Computed properties of LiAg2SbCl6 (R3)

This crystal was built from LiAg2BiCl6 (R3) by replacing Bi by Sb.

Method
The geometry is from r2SCAN (VASP, 520 eV cutoff) under symmetry constraints. Single-point runs followed with the hybrid HSE06 (VASP). Values from PBEsol (GPAW) follow a separate relaxation.

Computing times, on virtual CPUs of a shared Intel Xeon server
Method | k-points | One run
r2SCAN (VASP) | 4×4×4 | not given
r2SCAN (GPAW) | 4×4×4 | 6.7 min on 6 CPUs
PBEsol (GPAW) | 4×4×4 | 1.8 min on 2 CPUs
r2SCAN-L (VASP) | 4×4×4 | not given
SCAN (VASP) | 4×4×4 | not given
CAM-B3LYP (VASP) | 3×3×3 | not given
HSE06 (VASP) | 3×3×3 | not given
One run is the wall time to compute the 10-atom cell from scratch, at fixed geometry with those k-points, plus any analysis of its bands, orbitals and charges, which differs between methods. Semilocal runs correct the energies, forces and stresses of HSE06 (VASP) for a coarse k-mesh, and a single run's time leaves them out.

A machine-learned potential finds that this structure, once disturbed, distorts and gains at least 13 meV per atom. Spin-orbit coupling is left out of the properties listed below, though the crystal holds Sb. The HSE06 k-mesh is coarse, which can put its gap about 0.05 eV off.

Structure
The crystal is trigonal (R3). Its primitive cell in POSCAR format:
LiAg2SbCl6
1.0
3.3954 1.9603 5.9564
-3.3954 1.9603 5.9564
0 -3.9206 5.9564
Li Cl Ag Sb
1 6 2 1
Direct
0.9995 0.9995 0.9995
0.379 0.1073 0.729
0.1073 0.729 0.379
0.729 0.379 0.1073
0.2226 0.6175 0.8846
0.6175 0.8846 0.2226
0.8846 0.2226 0.6175
0.7906 0.7906 0.7906
0.2835 0.2835 0.2835
0.4947 0.4947 0.4947

Properties
Property | r2SCAN | HSE06 | PBEsol
Band gap (eV) | 3.31 | 4.02 | 2.76
Formation energy (eV/atom) | −1.035 | n/a | −0.897
Volume per atom (Å³) | 23.79 | n/a | 23.08
Harmonic-mean electron mass (m_e) | 0.901 | n/a | 0.814

In r2SCAN the gap is indirect; the valence edge is mainly Cl p and Ag d. CAM-B3LYP typically makes a semiconductor's gap 2.5 eV too wide. The hybrid CAM-B3LYP in the program VASP disagrees on the band gap, giving 6.78 eV.

Stability
At 0 K, the machine-learned potential PET-MAD-S 1.6 finds no imaginary vibration in a supercell of 80 atoms.